Hexagonal NiWSb2 from first principles

This crystal was built from NiWP2 (P63/mmc) by replacing P by Sb.

The geometry is from r2SCAN (our DFT code, 500 eV cutoff) under symmetry constraints. Values from the hybrid HSE06 (our DFT code), PBEsol (our DFT code) and the machine-learned potential PET-OMat-S follow a separate relaxation.

Computing times, on virtual CPUs of a shared AMD EPYC server
Method | k-points | One run
r2SCAN (our DFT code) | 12×12×3 | 42 s on 1 CPU
r2SCAN (VASP) | 12×12×3 | not given
PBEsol (our DFT code) | 12×12×3 | 32 s on 1 CPU
mBEEF (VASP) | 12×12×3 | not given
r2SCAN+rVV10 (our DFT code) | 12×12×3 | 37 s on 1 CPU
HSE12s (our DFT code) | 10×10×3 | 35 s on 8 CPUs
HSE06 (our DFT code) | 10×10×3 | 33 s on 8 CPUs
PET-OMat-S | n/a | under 1 s on 1 CPU
PBEsol+DMFT (w2dynamics) | 12×12×4 | not given
One run is the wall time to compute the 8-atom cell from scratch, at fixed geometry with those k-points, plus any analysis of its bands, orbitals and charges, which differs between methods. DMFT's k-points and times are for primitive cells, which can have fewer atoms, and one run covers its bands and all the iterations of its loop.

The properties listed below are for a state with no moment on Ni. HSE06 tends to make a metal's bands too wide and its moments too large, so a GGA is often nearer to measurement. The density of states is a broadened average over interpolated bands, and can be 20% or more from the value at the Fermi level itself.

The crystal is hexagonal (P63/mmc). Its primitive cell in extended XYZ format, in Å:
8
Lattice="3.7865 0 0 -1.8933 3.2792 0 0 0 12.0682" pbc="T T T"
Sb 0 2.186 1.347
Sb 1.893 1.093 10.722
Sb 1.893 1.093 7.381
Sb 0 2.186 4.687
Ni 0 0 0
Ni 0 0 6.034
W 0 0 3.017
W 0 0 9.051

At 0 K, PBEsol finds no imaginary vibration at the zone centre. In r2SCAN it is unstable against its elements.

Property | Method and value
Formation energy (eV/atom) | r2SCAN gives 0.226, HSE06 gives 0.162, PBEsol gives 0.174, PET-OMat-S gives 0.249
Volume per atom (Å³) | r2SCAN gives 18.73, HSE06 gives 18.38, PBEsol gives 18.38, PET-OMat-S gives 18.97
Bulk modulus (GPa) | r2SCAN gives 138, HSE06 gives 148, PBEsol gives 145, PET-OMat-S gives 122
Density of states at E_F (states/eV per atom) | r2SCAN gives 0.38, HSE06 gives 0.27, PBEsol gives 0.42
Shear modulus (GPa) | r2SCAN gives 67, HSE06 gives 73, PBEsol gives 66, PET-OMat-S gives 46
Debye temperature from elasticity (K) | r2SCAN gives 312, HSE06 gives 325, PBEsol gives 309, PET-OMat-S gives 261

It has no band gap in r2SCAN, and the states at the Fermi level are mainly W d and Ni d. It has none in HSE12s or HSE06 either. Dynamical mean-field theory (PBEsol+DMFT in w2dynamics; U = 8.5 eV and J = 0.93 eV on Ni d; a static U of 2 eV on Sb p) describes the paramagnet at 600 K. Such results depend on U and J, and some true Mott insulators stay metals. The paramagnet is a Fermi liquid. It has a mass enhancement of 1.1 and no large unscreened d moment.